Relaxed structures: La4RhAu2In

Hydrostatic pressure was applied to La4RhAu2In. The atoms and the lattice relaxed at each pressure.

La4RhAu2In (R-3m), unstable to distortion according to a learned potential, relaxed in PBEsol (GPAW) (doubtful: two programs disagree under PBEsol):
{"group": "R-3m", "cell": {"a": 5.283, "c": 25.463}, "sites": [["Au", "6c", 0, 0, 0.2358], ["In", "3b", 0, 0, 0.5], ["La", "6c", 0, 0, 0.1121], ["La", "6c", 0, 0, 0.3658], ["Rh", "3a", 0, 0, 0]]}

La4RhAu2In (R-3m), at 1.5 GPa, relaxed in r2SCAN (VASP):
{"group": "R-3m", "cell": {"a": 5.319, "c": 25.58}, "sites": [["Au", "6c", 0, 0, 0.2356], ["In", "3b", 0, 0, 0.5], ["La", "6c", 0, 0, 0.1117], ["La", "6c", 0, 0, 0.3663], ["Rh", "3a", 0, 0, 0]]}

La4RhAu2In (R-3m), at 1.5 GPa, relaxed in PBEsol (GPAW):
{"group": "R-3m", "cell": {"a": 5.246, "c": 25.315}, "sites": [["Au", "6c", 0, 0, 0.2358], ["In", "3b", 0, 0, 0.5], ["La", "6c", 0, 0, 0.1122], ["La", "6c", 0, 0, 0.3658], ["Rh", "3a", 0, 0, 0]]}

La4RhAu2In (R-3m), at 3 GPa, relaxed in r2SCAN (VASP):
{"group": "R-3m", "cell": {"a": 5.283, "c": 25.447}, "sites": [["Au", "6c", 0, 0, 0.2356], ["In", "3b", 0, 0, 0.5], ["La", "6c", 0, 0, 0.1117], ["La", "6c", 0, 0, 0.3663], ["Rh", "3a", 0, 0, 0]]}

La4RhAu2In (R-3m), at 3 GPa, relaxed in PBEsol (GPAW):
{"group": "R-3m", "cell": {"a": 5.213, "c": 25.176}, "sites": [["Au", "6c", 0, 0, 0.2359], ["In", "3b", 0, 0, 0.5], ["La", "6c", 0, 0, 0.1123], ["La", "6c", 0, 0, 0.3658], ["Rh", "3a", 0, 0, 0]]}

La4RhAu2In (R-3m), at 4.5 GPa, relaxed in r2SCAN (VASP):
{"group": "R-3m", "cell": {"a": 5.249, "c": 25.316}, "sites": [["Au", "6c", 0, 0, 0.2356], ["In", "3b", 0, 0, 0.5], ["La", "6c", 0, 0, 0.1117], ["La", "6c", 0, 0, 0.3663], ["Rh", "3a", 0, 0, 0]]}

La4RhAu2In (R-3m), at 4.5 GPa, relaxed in PBEsol (GPAW):
{"group": "R-3m", "cell": {"a": 5.183, "c": 25.038}, "sites": [["Au", "6c", 0, 0, 0.236], ["In", "3b", 0, 0, 0.5], ["La", "6c", 0, 0, 0.1123], ["La", "6c", 0, 0, 0.3658], ["Rh", "3a", 0, 0, 0]]}
